GdCo12Cu (Fm-3c)

The starting structure is that of LaCu13 (Fm-3c), with La replaced by Gd, and the Cu on one of its sites replaced by Co.

VASP relaxed the atoms and the lattice in PBE+U, with PBE PAW potentials (Co, Cu, Gd), a 520 eV cutoff, Gaussian smearing of 0.1 eV, U = 6 eV on Gd f and 4×4×4 k-points along the computed cell's own vectors. The spins are collinear and spin–orbit coupling is left out, so no moment has an orbital part. An atom's moment is the part within a sphere round it, so the atoms' moments needn't add up to the cell's. In a test, such moments on V to Ni lay typically 0.2 to 0.4 μB from measured ordered moments. In a test, a search of spin orders like the one below ended with antiparallel spins for three in four known antiferromagnets, and with parallel ones for seven in eight ferromagnets.

Computing times, on virtual CPUs of a shared Intel Xeon server
Method | k-points | Work | Runs | Total CPU time
PBE+U (VASP) | 4×4×4 | 1 cell of 28 atoms, relaxed | 3 | 2.7 h
A total includes any relaxation, mostly from another method's geometry, and further runs for band edges, spin states, other properties or references, whose cells and meshes can differ.

The PBE+U formation energy is against the pure elements, each relaxed by the same method, and has no fitted corrections. In a test on known compounds, such values lay typically 0.05 eV per atom from measured enthalpies, and over 0.18 in one case of ten. It doesn't show whether the crystal is stable against other compounds.

The crystal is cubic, Fm-3c (No. 226), with a = 11.202 Å. These and the sites are of the conventional cell, and the computed one has 28 atoms.

Element | Site | Position | Spin moment in PBE+U (μB)
Co | 96i | 0, 0.1792, 0.1195 | 1.60
Cu | 8b | 0, 0, 0 | 0.04
Gd | 8a | 1/4, 1/4, 1/4 | −7.01

Property | Method and value
Net spin moment of the 28-atom cell | PBE+U gives 22.79 μB
Formation energy | PBE+U gives −0.006 eV/atom
Volume | PBE+U gives 12.55 Å³ per atom

In PBE+U the state given has antiparallel spins that don't cancel, and no gap or one of under 0.1 eV. Its spins started with sizes of 2.5 μB on Co and 7 μB on Gd. The crystal was first relaxed from a start with the spin of Gd opposed to those of the 3d metals, and one other pattern of signs was then tried at that geometry. The first state is the one given. The other had parallel spins, with a net moment of 51.07 μB for this cell, and lay 13 meV per atom of Co or Gd above it. An order that wasn't tried may lie lower. The relaxation kept the symmetry of the atoms and their starting spins. Any distortions of under 0.02 Å were then averaged out.